Orthorhombic Mg2CdAu3Zn2 from first principles

Mg2CdAu3Zn2 was built from Mg3Pd3Zn2 (Immm) by replacing 33.3% of the Mg by Cd in an ordered pattern, then replacing Pd by Au.

How was it computed?
Structure relaxed by r2SCAN in a DFT program. Relaxed separately: the hybrid HSE06, PBEsol and the machine-learned potential SevenNet-0.

Computing times, on virtual CPUs of a shared AMD EPYC server
Method | k-points | One run
r2SCAN | 9×9×9 | 2.2 min on 1 CPU
PBEsol | 9×9×9 | 69 s on 1 CPU
r2SCAN+rVV10 | 9×9×9 | 72 s on 1 CPU
HSE06 | 7×7×7 | 42 s on 8 CPUs
SevenNet-0 | n/a | under 1 s on 1 CPU
One run is the wall time to compute the 8-atom cell from scratch, at fixed geometry with those k-points, plus any analysis of its bands, orbitals and charges, which differs between methods.

HSE06 tends to make a metal's bands too wide and its moments too large, so a GGA is often nearer to measurement. The density of states is a broadened average over interpolated bands, and can be 20% or more from the value at the Fermi level itself.

What does the calculation predict?
Property | r2SCAN | HSE06 | PBEsol | SevenNet-0
Formation energy (eV/atom) | −0.340 | −0.341 | −0.337 | −0.360
Volume per atom (Å³) | 17.28 | 17.51 | 16.88 | 17.83
Bulk modulus (GPa) | n/a | 79 | 91 | 71
Density of states at E_F (states/eV per atom) | 0.26 | 0.25 | 0.27 | n/a
Shear modulus (GPa) | n/a | n/a | 30 | 13
Debye temperature from elasticity (K) | n/a | n/a | 215 | 144
Highest phonon at Γ (cm⁻¹) | 238 | 239 | 244 | 193

It has no band gap in r2SCAN. It has none in HSE06 either.

What is known of its stability?
At 0 K, r2SCAN finds no imaginary vibration at the zone centre, though SevenNet-0 finds it unstable, with imaginary vibration in a supercell of 32 atoms (down to 32i cm⁻¹).

Where are the atoms?
data_Mg2CdAu3Zn2
_symmetry_space_group_name_H-M 'Immm'
_symmetry_Int_Tables_number 71
_cell_length_a 3.707
_cell_length_b 4.258
_cell_length_c 17.512
_cell_angle_alpha 90
_cell_angle_beta 90
_cell_angle_gamma 90
loop_
_atom_site_label
_atom_site_fract_x
_atom_site_fract_y
_atom_site_fract_z
Cd1 0 0 0
Mg1 0 0.5 0.1225
Zn1 0 0 0.2518
Au1 0 0 0.5
Au2 0.5 0 0.1452